Relaxed structures: YSc4N5

In YSc4N5, a fraction x of the Sc atoms was replaced by Al. Every composition used one cell of 10 atoms with 4 of these sites, and the atoms and the lattice relaxed.

YSc3AlN5 (Imm2), relaxed in PBE (VASP):
{"group": "Imm2", "cell": {"a": 3.175, "b": 4.606, "c": 15.925}, "sites": [["Al", "2a", 0, 0, 0.2016], ["N", "2b", 0, 0.5, 0.1993], ["N", "2b", 0, 0.5, 0.3936], ["N", "2b", 0, 0.5, 0.6145], ["N", "2b", 0, 0.5, 0.793], ["N", "2b", 0, 0.5, 0.9989], ["Sc", "2a", 0, 0, 0.3944], ["Sc", "2a", 0, 0, 0.6057], ["Sc", "2a", 0, 0, 0.796], ["Y", "2a", 0, 0, 0.0029]]}

YSc2Al2N5 (Immm), unstable to distortion according to a learned potential, relaxed in PBE (VASP):
{"group": "Immm", "cell": {"a": 3.13, "b": 4.56, "c": 15.702}, "sites": [["Al", "4i", 0, 0, 0.3968], ["N", "2d", 0, 0.5, 0], ["N", "4j", 0, 0.5, 0.191], ["N", "4j", 0, 0.5, 0.3915], ["Sc", "4i", 0, 0, 0.2022], ["Y", "2a", 0, 0, 0]]}

YScAl3N5 (Imm2), unstable to distortion according to a learned potential, relaxed in PBE (VASP):
{"group": "Imm2", "cell": {"a": 3.051, "b": 4.511, "c": 15.354}, "sites": [["Al", "2a", 0, 0, 0.2024], ["Al", "2a", 0, 0, 0.396], ["Al", "2a", 0, 0, 0.6046], ["N", "2b", 0, 0.5, 0.1893], ["N", "2b", 0, 0.5, 0.3922], ["N", "2b", 0, 0.5, 0.6177], ["N", "2b", 0, 0.5, 0.8016], ["N", "2b", 0, 0.5, 0.9972], ["Sc", "2a", 0, 0, 0.7947], ["Y", "2a", 0, 0, 0.0041]]}
